Relaxed structures: Ba3Ag2P4

In Ba3Ag2P4, every Ag atom was replaced by Cu, Pd, Cd or Au. Each began in the structure of Ba3Ag2P4, and the atoms and the lattice relaxed within its symmetry.

Ba3Ag2P4 (C2/m), relaxed in optPBE-vdW (VASP):
{"group": "C2/m", "cell": {"a": 11.835, "b": 4.537, "c": 8.719, "beta": 96.01}, "sites": [["Ag", "4i", 0.1129, 0.5, 0.2763], ["Ba", "2a", 0, 0, 0], ["Ba", "4i", 0.1639, 0.5, 0.672], ["P", "4i", 0.0576, 0, 0.4001], ["P", "4i", 0.2243, 0.5, 0.0415]]}

Ba3Ag2P4 (C2/m), relaxed in rev-vdW-DF2 (CP2K):
{"group": "C2/m", "cell": {"a": 11.838, "b": 4.52, "c": 8.686, "beta": 95.69}, "sites": [["Ag", "4i", 0.1125, 0.5, 0.2764], ["Ba", "2a", 0, 0, 0], ["Ba", "4i", 0.1641, 0.5, 0.6712], ["P", "4i", 0.0573, 0, 0.3979], ["P", "4i", 0.2244, 0.5, 0.0419]]}

Ba3Cu2P4 (C2/m), relaxed in r2SCAN (our DFT code):
{"group": "C2/m", "cell": {"a": 11.726, "b": 4.265, "c": 8.346, "beta": 90.84}, "sites": [["Ba", "2a", 0, 0, 0], ["Ba", "4i", 0.1621, 0.5, 0.672], ["Cu", "4i", 0.1132, 0.5, 0.2787], ["P", "4i", 0.0608, 0, 0.3874], ["P", "4i", 0.2229, 0.5, 0.0502]]}

Ba3Cu2P4 (C2/m), relaxed in HISS (our DFT code):
{"group": "C2/m", "cell": {"a": 11.65, "b": 4.282, "c": 8.324, "beta": 91.21}, "sites": [["Ba", "2a", 0, 0, 0], ["Ba", "4i", 0.1629, 0.5, 0.6728], ["Cu", "4i", 0.1126, 0.5, 0.2797], ["P", "4i", 0.059, 0, 0.3916], ["P", "4i", 0.2238, 0.5, 0.0477]]}

Ba3Cu2P4 (C2/m), relaxed in HSE06 (our DFT code):
{"group": "C2/m", "cell": {"a": 11.667, "b": 4.29, "c": 8.342, "beta": 91.41}, "sites": [["Ba", "2a", 0, 0, 0], ["Ba", "4i", 0.1628, 0.5, 0.6724], ["Cu", "4i", 0.1129, 0.5, 0.2793], ["P", "4i", 0.0593, 0, 0.3903], ["P", "4i", 0.2236, 0.5, 0.048]]}

Ba3Pd2P4 (C2/m), relaxed in r2SCAN (our DFT code):
{"group": "C2/m", "cell": {"a": 11.907, "b": 4.221, "c": 8.616, "beta": 93.81}, "sites": [["Ba", "2a", 0, 0, 0], ["Ba", "4i", 0.1653, 0.5, 0.6683], ["P", "4i", 0.0519, 0, 0.3941], ["P", "4i", 0.2206, 0.5, 0.0541], ["Pd", "4i", 0.1123, 0.5, 0.2771]]}

Ba3Pd2P4 (C2/m), relaxed in HISS (our DFT code):
{"group": "C2/m", "cell": {"a": 11.857, "b": 4.188, "c": 8.61, "beta": 94.17}, "sites": [["Ba", "2a", 0, 0, 0], ["Ba", "4i", 0.1658, 0.5, 0.6699], ["P", "4i", 0.052, 0, 0.3981], ["P", "4i", 0.2206, 0.5, 0.052], ["Pd", "4i", 0.1117, 0.5, 0.2772]]}

Ba3Pd2P4 (C2/m), relaxed in HSE06 (our DFT code):
{"group": "C2/m", "cell": {"a": 11.88, "b": 4.198, "c": 8.609, "beta": 93.98}, "sites": [["Ba", "2a", 0, 0, 0], ["Ba", "4i", 0.1653, 0.5, 0.6694], ["P", "4i", 0.0519, 0, 0.396], ["P", "4i", 0.2206, 0.5, 0.053], ["Pd", "4i", 0.1121, 0.5, 0.2774]]}

Ba3Cd2P4 (C2/m), unstable to distortion according to a learned potential, relaxed in r2SCAN (our DFT code):
{"group": "C2/m", "cell": {"a": 12.521, "b": 4.467, "c": 9.15, "beta": 111.48}, "sites": [["Ba", "2a", 0, 0, 0], ["Ba", "4i", 0.1078, 0.5, 0.6869], ["Cd", "4i", 0.1901, 0.5, 0.3314], ["P", "4i", 0.108, 0, 0.3954], ["P", "4i", 0.2338, 0.5, 0.0448]]}

Ba3Cd2P4 (C2/m), unstable to distortion according to a learned potential, relaxed in HISS (our DFT code):
{"group": "C2/m", "cell": {"a": 12.517, "b": 4.435, "c": 9.085, "beta": 111.49}, "sites": [["Ba", "2a", 0, 0, 0], ["Ba", "4i", 0.1066, 0.5, 0.6877], ["Cd", "4i", 0.1912, 0.5, 0.3325], ["P", "4i", 0.1085, 0, 0.3958], ["P", "4i", 0.2344, 0.5, 0.0449]]}

Ba3Cd2P4 (C2/m), unstable to distortion according to a learned potential, relaxed in HSE06 (our DFT code):
{"group": "C2/m", "cell": {"a": 12.536, "b": 4.444, "c": 9.148, "beta": 111.73}, "sites": [["Ba", "2a", 0, 0, 0], ["Ba", "4i", 0.1075, 0.5, 0.6881], ["Cd", "4i", 0.1901, 0.5, 0.3325], ["P", "4i", 0.1068, 0, 0.3966], ["P", "4i", 0.234, 0.5, 0.0449]]}

Ba3Au2P4 (C2/m), relaxed in optPBE-vdW (VASP):
{"group": "C2/m", "cell": {"a": 11.848, "b": 4.516, "c": 8.703, "beta": 95.55}, "sites": [["Au", "4i", 0.1121, 0.5, 0.2731], ["Ba", "2a", 0, 0, 0], ["Ba", "4i", 0.1647, 0.5, 0.6706], ["P", "4i", 0.0595, 0, 0.4015], ["P", "4i", 0.2239, 0.5, 0.0422]]}

Ba3Au2P4 (C2/m), relaxed in r2SCAN (our DFT code):
{"group": "C2/m", "cell": {"a": 11.849, "b": 4.437, "c": 8.601, "beta": 93.82}, "sites": [["Au", "4i", 0.112, 0.5, 0.275], ["Ba", "2a", 0, 0, 0], ["Ba", "4i", 0.1648, 0.5, 0.6714], ["P", "4i", 0.0591, 0, 0.3989], ["P", "4i", 0.2244, 0.5, 0.0431]]}

Ba3Au2P4 (C2/m), relaxed in HISS (our DFT code):
{"group": "C2/m", "cell": {"a": 11.823, "b": 4.407, "c": 8.538, "beta": 92.8}, "sites": [["Au", "4i", 0.1098, 0.5, 0.2761], ["Ba", "2a", 0, 0, 0], ["Ba", "4i", 0.1658, 0.5, 0.6725], ["P", "4i", 0.0601, 0, 0.4011], ["P", "4i", 0.2243, 0.5, 0.0428]]}

Ba3Au2P4 (C2/m), relaxed in HSE06 (our DFT code):
{"group": "C2/m", "cell": {"a": 11.831, "b": 4.421, "c": 8.567, "beta": 93.31}, "sites": [["Au", "4i", 0.1106, 0.5, 0.2759], ["Ba", "2a", 0, 0, 0], ["Ba", "4i", 0.1653, 0.5, 0.6723], ["P", "4i", 0.0599, 0, 0.4002], ["P", "4i", 0.2242, 0.5, 0.0428]]}

Ba3Au2P4 (C2/m), relaxed in rev-vdW-DF2 (CP2K):
{"group": "C2/m", "cell": {"a": 11.878, "b": 4.468, "c": 8.636, "beta": 94.44}, "sites": [["Au", "4i", 0.1123, 0.5, 0.2755], ["Ba", "2a", 0, 0, 0], ["Ba", "4i", 0.1646, 0.5, 0.6701], ["P", "4i", 0.0591, 0, 0.3957], ["P", "4i", 0.2242, 0.5, 0.0437]]}

Ba3Cu2P4 (C2/m), held on the lattice of Ba3Ag2P4, relaxed in PBEsol (our DFT code):
{"group": "C2/m", "cell": {"a": 11.666, "b": 4.397, "c": 8.507, "beta": 94.51}, "sites": [["Ba", "2a", 0, 0, 0], ["Ba", "4i", 0.1456, 0.5, 0.6626], ["Cu", "4i", 0.1288, 0.5, 0.269], ["P", "4i", 0.0829, 0, 0.3627], ["P", "4i", 0.2249, 0.5, 0.047]]}

Ba3Cu2P4 (C2/m), held on the lattice of Ba3Ag2P4, relaxed in r2SCAN (our DFT code):
{"group": "C2/m", "cell": {"a": 11.81, "b": 4.475, "c": 8.64, "beta": 94.89}, "sites": [["Ba", "2a", 0, 0, 0], ["Ba", "4i", 0.1417, 0.5, 0.6597], ["Cu", "4i", 0.1325, 0.5, 0.2665], ["P", "4i", 0.0883, 0, 0.3577], ["P", "4i", 0.2248, 0.5, 0.0465]]}

Ba3Cu2P4 (C2/m), held on the lattice of Ba3Ag2P4, relaxed in HISS (our DFT code):
{"group": "C2/m", "cell": {"a": 11.763, "b": 4.463, "c": 8.612, "beta": 94.75}, "sites": [["Ba", "2a", 0, 0, 0], ["Ba", "4i", 0.1491, 0.5, 0.665], ["Cu", "4i", 0.1272, 0.5, 0.2675], ["P", "4i", 0.0768, 0, 0.3681], ["P", "4i", 0.225, 0.5, 0.0438]]}

Ba3Cu2P4 (C2/m), held on the lattice of Ba3Ag2P4, relaxed in HSE06 (our DFT code):
{"group": "C2/m", "cell": {"a": 11.785, "b": 4.471, "c": 8.628, "beta": 94.92}, "sites": [["Ba", "2a", 0, 0, 0], ["Ba", "4i", 0.147, 0.5, 0.6634], ["Cu", "4i", 0.1287, 0.5, 0.2673], ["P", "4i", 0.0801, 0, 0.3648], ["P", "4i", 0.2249, 0.5, 0.0441]]}
